Magnetic moments of Cr6OsO12 (R-3)

The starting structure is that of In6ReO12 (R-3), with In replaced by Cr, and Re replaced by Os.

VASP relaxed the atoms and the lattice in PBE+U, with PBE PAW potentials (O, Cr_pv, Os), a 520 eV cutoff, Gaussian smearing of 0.05 eV, U = 3.7 eV on Cr d and 4×4×4 k-points along the computed cell's own vectors. r2SCAN was run once at that geometry, with no U, from the same starting spins. Its potential for Cr has the 3p shell in the core. The spins are collinear and spin–orbit coupling is left out, so no moment has an orbital part. An atom's moment is the part within a sphere round it, so the atoms' moments needn't add up to the cell's. In a test, such moments on V to Ni lay typically 0.2 to 0.4 μB from measured ordered moments. In a test, a search of spin orders like the one below ended with antiparallel spins for three in four known antiferromagnets, and with parallel ones for seven in eight ferromagnets.

Computing times, on virtual CPUs of a shared server
Method | k-points | Work | Runs | Total CPU time
PBE+U (VASP) | 4×4×4 | 1 cell of 19 atoms, relaxed | 6 | 2.1 h
r2SCAN (VASP) | 4×4×4 | 1 cell of 19 atoms, fixed geometry | 1 | 22 min
A total includes any relaxation, mostly from another method's geometry, and further runs for band edges, spin states, other properties or references, whose cells and meshes can differ.

In a metal, r2SCAN tends to overstate moments. The PBE+U formation energy is against the pure elements, each relaxed by the same method but with no U on Cr. It includes the fitted corrections of Wang et al. (2021) that the Materials Project uses: −0.687 eV for each O and −1.999 eV for each Cr. In a test on known compounds, such values lay typically 0.05 eV per atom from measured enthalpies, and over 0.18 in one case of ten. It doesn't show whether the crystal is stable against other compounds.

The crystal is trigonal (R-3). Its 19-atom cell in fractional coordinates:
a, b, c = 5.965, 5.965, 5.965 Å; α, β, γ = 100.39°, 100.39°, 100.39°
O 0.5815 0.1783 0.4044
O 0.4044 0.5815 0.1783
O 0.1783 0.4044 0.5815
O 0.4185 0.8217 0.5956
O 0.5956 0.4185 0.8217
O 0.8217 0.5956 0.4185
O 0.0581 0.6986 0.8748
O 0.3014 0.1252 0.9419
O 0.1252 0.9419 0.3014
O 0.9419 0.3014 0.1252
O 0.6986 0.8748 0.0581
O 0.8748 0.0581 0.6986
Cr 0.8546 0.3989 0.657
Cr 0.657 0.8546 0.3989
Cr 0.3989 0.657 0.8546
Cr 0.1454 0.6011 0.343
Cr 0.343 0.1454 0.6011
Cr 0.6011 0.343 0.1454
Os 0 0 0

Spin moments in μB, in the same order of atoms:
PBE+U: −0.07 −0.07 −0.07 −0.07 −0.07 −0.07 0.04 0.04 0.04 0.04 0.04 0.04 3.02 3.02 3.02 3.02 3.02 3.02 1.38
r2SCAN: −0.05 −0.05 −0.05 −0.05 −0.05 −0.05 0.00 0.00 0.00 0.00 0.00 0.00 2.90 2.90 2.90 2.90 2.90 2.90 0.39

Property | Method and value
Net spin moment of the 19-atom cell | PBE+U gives 20.00 μB, r2SCAN gives 18.00 μB
Formation energy | PBE+U gives −2.031 eV/atom
Volume | PBE+U gives 10.54 Å³ per atom

In PBE+U the state given has parallel spins, and no gap or one of under 0.1 eV. Its spins started with sizes of 4 μB on Cr and 1 μB on Os. The crystal was first relaxed from a start with parallel spins, and two other patterns of signs were then tried at that geometry. The first state is the one given. The nearest other had antiparallel spins that don't cancel, with a net moment of 2.00 μB for this cell, and lay within 1 meV per atom of Cr or Os of it, above or below. So small a difference leaves the true order open. The relaxation kept the symmetry of the atoms and their starting spins. Any distortions of under 0.02 Å were then averaged out. r2SCAN reached another spin state than PBE+U did.